Crystal record: CsPtNiF6 (Imma)

The starting structure is that of CsCuRhF6 (Imma), with Cu replaced by Ni, and Rh replaced by Pt.

VASP relaxed the atoms and the lattice in PBE+U, with PBE PAW potentials (F, Ni_pv, Cs_sv, Pt), a 520 eV cutoff, Gaussian smearing of 0.05 eV, U = 6.2 eV on Ni d and 4×4×4 k-points along the computed cell's own vectors. r2SCAN was run once at that geometry, with no U, from the same starting spins. The spins are collinear and spin–orbit coupling is left out, so no moment has an orbital part. An atom's moment is the part within a sphere round it, so the atoms' moments needn't add up to the cell's. In a test, such moments on V to Ni lay typically 0.2 to 0.4 μB from measured ordered moments. In a test, a search of spin orders like the one below ended with antiparallel spins for three in four known antiferromagnets, and with parallel ones for seven in eight ferromagnets.

Computing times, on virtual CPUs of a shared server
Method | k-points | Work | Runs | Total CPU time
PBE+U (VASP) | 4×4×4 | 1 cell of 18 atoms, relaxed | 8 | 8.5 h
r2SCAN (VASP) | 4×4×4 | 1 cell of 18 atoms, fixed geometry | 1 | 1.8 h
A total includes any relaxation, mostly from another method's geometry, and further runs for band edges, spin states, other properties or references, whose cells and meshes can differ.

A machine-learned potential finds that the relaxed structure, once disturbed, distorts and gains about 27 meV per atom or more. In a metal, r2SCAN tends to overstate moments. The PBE+U formation energy is against the pure elements, each relaxed by the same method but with no U on Ni. It includes the fitted corrections of Wang et al. (2021) that the Materials Project uses: −0.462 eV for each F and −2.541 eV for each Ni. In a test on known compounds, such values lay typically 0.05 eV per atom from measured enthalpies, and over 0.18 in one case of ten. It doesn't show whether the crystal is stable against other compounds.

Net spin moment of the 18-atom cell: PBE+U gives 3.50 μB, r2SCAN gives 3.50 μB
Formation energy: PBE+U gives −2.182 eV/atom
Volume: PBE+U gives 17.24 Å³ per atom

In PBE+U the state given has parallel spins, and no gap or one of under 0.1 eV. Its spins started with sizes of 1 μB on Ni. The crystal was first relaxed from a start with parallel spins, and one other pattern of signs was then tried at that geometry. The first state is the one given. The other had antiparallel spins that cancel, and lay 10 meV per atom of Ni above it. An order that wasn't tried may lie lower. The relaxation kept the symmetry of the atoms and their starting spins. Any distortions of under 0.02 Å were then averaged out.

The crystal is orthorhombic (Imma). Its 18-atom cell in JSON:
{"lattice_angstrom": [[-3.644, 4.127, 5.1584], [3.644, -4.127, 5.1584], [3.644, 4.127, -5.1584]], "species": ["F", "F", "F", "F", "F", "F", "F", "F", "F", "F", "F", "F", "Ni", "Ni", "Cs", "Cs", "Pt", "Pt"], "fractional": [[0.8314, 0.0814, 0.75], [0.4326, 0.6826, 0.75], [0.8161, 0.676, 0.7329], [0.4431, 0.0832, 0.7671], [0.8161, 0.0832, 0.14], [0.4431, 0.676, 0.36], [0.1686, 0.9186, 0.25], [0.5674, 0.3174, 0.25], [0.1839, 0.324, 0.2671], [0.5569, 0.9168, 0.2329], [0.1839, 0.9168, 0.86], [0.5569, 0.324, 0.64], [0.5, 0.0, 0.0], [0.5, 0.5, 0.5], [0.8612, 0.6112, 0.25], [0.1388, 0.3888, 0.75], [0.5, 0.0, 0.5], [0.0, 0.0, 0.0]]}

Spin moments in μB, in the same order of atoms:
PBE+U: −0.05 0.04 0.02 0.02 0.02 0.02 −0.05 0.04 0.02 0.02 0.02 0.02 1.84 1.84 0.00 0.00 −0.15 −0.15
r2SCAN: −0.05 0.06 0.03 0.03 0.03 0.03 −0.05 0.06 0.03 0.03 0.03 0.03 1.76 1.76 0.00 0.00 −0.15 −0.15